Relaxed structures: TiO2

In TiO2, a fraction x of the Ti atoms was replaced by Sn. Every composition used one cell of 9 atoms with 3 of these sites, and the atoms and the lattice relaxed.

TiSn2O6 (C222), unstable to distortion according to a learned potential, relaxed in PBEsol (VASP):
{"group": "C222", "cell": {"a": 5.958, "b": 10.2, "c": 6.47}, "sites": [["O", "4h", 0, 0.188, 0.5], ["O", "8l", 0.1737, 0.3981, 0.1613], ["Sn", "4k", 0.25, 0.25, 0.3346], ["Ti", "2b", 0, 0.5, 0]]}
